Relaxed structures: GaAlAs2

In GaAlAs2, every Al atom was replaced by B or In. Each began in the structure of GaAlAs2, and the atoms and the lattice relaxed within its symmetry.

GaBAs2 (R3m), relaxed in PBE (GPAW):
{"group": "R3m", "cell": {"a": 3.737, "c": 18.665}, "sites": [["As", "3a", 0, 0, 0.1133], ["As", "3a", 0, 0, 0.6338], ["B", "3a", 0, 0, 0.0019], ["Ga", "3a", 0, 0, 0.501]]}
